Triclinic Fe3SeO6 from first principles

The starting structure is that of Mn3TeO6 (R-3), with Mn replaced by Fe, and Te replaced by Se.

Method
VASP relaxed the atoms and the lattice in PBE+U, with PBE PAW potentials (O, Fe_pv, Se), a 520 eV cutoff, Gaussian smearing of 0.05 eV, U = 5.3 eV on Fe d and 4×4×4 k-points along the computed cell's own vectors. r2SCAN was run once at that geometry, with no U, from the same starting spins. The spins are collinear and spin–orbit coupling is left out, so no moment has an orbital part. An atom's moment is the part within a sphere round it, so the atoms' moments needn't add up to the cell's. In a test, such moments on V to Ni lay typically 0.2 to 0.4 μB from measured ordered moments. In a test, a search of spin orders like the one below ended with antiparallel spins for three in four known antiferromagnets, and with parallel ones for seven in eight ferromagnets.

Computing times, on virtual CPUs of a shared Intel Xeon server
Method | k-points | Work | Runs | Total CPU time
PBE+U (VASP) | 4×4×4 | 1 cell of 20 atoms, relaxed | 14 | 39 h
r2SCAN (VASP) | 4×4×4 | 1 cell of 20 atoms, fixed geometry | 1 | 15 h
A total includes any relaxation, mostly from another method's geometry, and further runs for band edges, spin states, other properties or references, whose cells and meshes can differ.

The relaxed crystal lies within 0.1 Å of the higher symmetry R-3. In a test of crystals so near a higher symmetry, about one in twenty had stopped over 1 meV per atom short of its minimum. The PBE+U formation energy is against the pure elements, each relaxed by the same method but with no U on Fe. It includes the fitted corrections of Wang et al. (2021) that the Materials Project uses: −0.687 eV for each O and −2.256 eV for each Fe. In a test on known compounds, such values lay typically 0.05 eV per atom from measured enthalpies, and over 0.18 in one case of ten. It doesn't show whether the crystal is stable against other compounds.

Structure
The crystal is triclinic (P-1). Its 20-atom cell in fractional coordinates:
a, b, c = 6.058, 6.063, 6.112 Å; α, β, γ = 89.53°, 89.94°, 89.97°
O 0.948 0.0813 0.2863
O 0.2891 0.9492 0.0847
O 0.0828 0.2893 0.9501
O 0.052 0.9187 0.7137
O 0.7109 0.0508 0.9153
O 0.9172 0.7107 0.0499
O 0.2099 0.5752 0.4331
O 0.4273 0.2113 0.5706
O 0.4342 0.5682 0.7887
O 0.5727 0.7887 0.4294
O 0.7901 0.4248 0.5669
O 0.5658 0.4318 0.2113
Fe 0.5628 0.7431 0.0546
Fe 0.7428 0.054 0.5686
Fe 0.9469 0.4332 0.2567
Fe 0.2572 0.946 0.4314
Fe 0.4372 0.2569 0.9454
Fe 0.0531 0.5668 0.7433
Se 0.5 0.5 0.5
Se 0 0 0

Spin moments in μB, in the same order of atoms:
PBE+U: 0.02 −0.02 −0.02 −0.02 0.02 0.02 −0.02 0.00 −0.02 0.00 0.02 0.02 3.74 3.74 3.74 −3.74 −3.74 −3.74 0.00 0.00
r2SCAN: 0.05 −0.04 −0.05 −0.05 0.04 0.05 −0.05 −0.01 −0.04 0.01 0.05 0.04 3.71 3.73 3.70 −3.74 −3.71 −3.70 0.00 0.00

Results
Property | Method and value
Net spin moment of the 20-atom cell | PBE+U gives 0.00 μB, r2SCAN gives 0.00 μB
Formation energy | PBE+U gives −1.378 eV/atom
Volume | PBE+U gives 11.22 Å³ per atom

In PBE+U the state given has antiparallel spins that cancel, and a gap at the computed k-points. Its spins started with sizes of 5 μB on Fe. The crystal was first relaxed from a start with parallel spins, and two other patterns of signs were then tried at that geometry. The lower lay 11 meV per atom of Fe below the first state, so it was relaxed in its turn and is the one given. The first had parallel spins, with a net moment of 24.00 μB for this cell. An order that wasn't tried may lie lower. The relaxation kept the symmetry of the atoms and their starting spins. Any distortions of under 0.02 Å were then averaged out. The crystal started in the space group R-3 and ended in P-1. That change may belong to this one state at 0 K, and need not be seen in a sample.